Relaxed structures: Al2PAs

The crystal structure of Al2PAs was changed from P3m1 to R3m or P-4m2. The composition was held, and the atoms and the lattice relaxed within each structure's symmetry.

Al2PAs (R3m), relaxed in LDA:
{"group": "R3m", "cell": {"a": 3.91, "c": 19.16}, "sites": [["Al", "3a", 0, 0, 0.5024], ["Al", "3a", 0, 0, 0.9976], ["As", "3a", 0, 0, 0.1247], ["P", "3a", 0, 0, 0.6253]]}
